Relaxed structures: WVS3Se

One point defect at a time was put into WVS3Se: S vacancy (site 3 of 3); S-on-W antisite. The perfect cell has 24 atoms. Its lattice was held, and the atoms relaxed.

A neutral S vacancy (site 3 of 3) in WVS3Se (P3m1), 24-atom cell, spin-polarized, relaxed in PBE+D3(BJ):
{"group": "P3m1", "cell": {"a": 6.352, "c": 12.102}, "sites": [["S", "1a", 0, 0, 0.8843], ["S", "1b", "1/3", "2/3", 0.1216], ["S", "3d", 0.0018, 0.5009, 0.6251], ["S", "3d", 0.3335, 0.1668, 0.1215], ["S", "3d", 0.5031, 0.0062, 0.8822], ["Se", "1b", "1/3", "2/3", 0.3773], ["Se", "3d", 0.3326, 0.1663, 0.3772], ["V", "1a", 0, 0, 0.2389], ["V", "3d", 0.0001, 0.5001, 0.2394], ["W", "1b", "1/3", "2/3", 0.7542], ["W", "3d", 0.3251, 0.1625, 0.7541]]}

A neutral S-on-W antisite in WVS3Se (P3m1), 24-atom cell, spin-polarized, relaxed in PBE+D3(BJ):
{"group": "P3m1", "cell": {"a": 6.352, "c": 12.102}, "sites": [["S", "1a", 0, 0, 0.1208], ["S", "1a", 0, 0, 0.8108], ["S", "1c", "2/3", "1/3", 0.6178], ["S", "1c", "2/3", "1/3", 0.8705], ["S", "3d", 0.1643, 0.3286, 0.6209], ["S", "3d", 0.176, 0.3521, 0.885], ["S", "3d", 0.5005, 0.0011, 0.1219], ["Se", "1a", 0, 0, 0.3762], ["Se", "3d", 0.0012, 0.5006, 0.3773], ["V", "1c", "2/3", "1/3", 0.2408], ["V", "3d", 0.1667, 0.3335, 0.2394], ["W", "3d", 0.0076, 0.5038, 0.7432]]}
